Relaxed structures: In3P2As

In In3P2As, every In atom was replaced by Al or Ga. Each began in the structure of In3P2As, and the atoms and the lattice relaxed within its symmetry.

Ga3P2As (Imm2), held on the lattice of In3P2As, relaxed in PBEsol (VASP):
{"group": "Imm2", "cell": {"a": 4.208, "b": 12.619, "c": 5.943}, "sites": [["As", "2b", 0, 0.5, 0.7494], ["Ga", "2a", 0, 0, 0.9889], ["Ga", "4d", 0, 0.3286, 0.0053], ["P", "4d", 0, 0.1674, 0.7505]]}
